Tetragonal Sr2AgGaO4 from first principles

This crystal was derived from Ba2AgInO4 (P4/mmm; itself made from Ba2ScCuO4 by substitution) by replacing Ba by Sr, then replacing In by Ga.

Method
PBE: plane-wave DFT (Quantum ESPRESSO), gave the structure
HSE06@PBE: hybrid DFT (GPAW), at the PBE geometry
MACE-MPA-0: machine-learned potential, relaxed for itself
MS2: meta-GGA DFT (VASP), at the PBE geometry

Computing times, on virtual CPUs of a shared server
Method | k-points | One run
PBE (Quantum ESPRESSO) | 9×9×5 | 2.6 min on 2 CPUs
MS2 (VASP) | 9×9×5 | not given
HSE06@PBE (GPAW) | 5×5×3 | not given
MACE-MPA-0 | n/a | under 1 s on 1 CPU
One run is the wall time to compute the 8-atom cell from scratch, at fixed geometry with those k-points, plus any analysis of its bands, orbitals and charges, which differs between methods.

A machine-learned potential finds that this structure, once disturbed, distorts and gains at least 6 meV per atom. The HSE06@PBE k-mesh misses a band edge, which was reached by a step of 0.12 eV along the PBE bands.

Properties
Band gap (eV): PBE gives 1.43, HSE06@PBE gives 2.91, MS2 gives 1.68
Formation energy (eV/atom): PBE gives −1.961, MACE-MPA-0 gives −2.108
Volume per atom (Å³): PBE gives 15.71, MACE-MPA-0 gives 15.94
Bulk modulus (GPa): MACE-MPA-0 gives 88
Harmonic-mean electron mass (m_e): PBE gives 0.279

In PBE the gap is indirect; the valence edge is mainly O p.

Stability
At 0 K, MACE-MPA-0 finds it unstable, with imaginary vibration in a supercell of 32 atoms (down to 90i cm⁻¹).

Structure
Tetragonal, P4/mmm (No. 123), with a = 3.842 Å, c = 8.516 Å
O 2f (0, 1/2, 0), 2g (0, 0, 0.259)
Ag 1b (0, 0, 1/2)
Ga 1a (0, 0, 0)
Sr 2h (1/2, 1/2, 0.210)

Sr has 8 O at 2.63 to 2.75 Å; Ga has 6 O at 1.92 to 2.21 Å.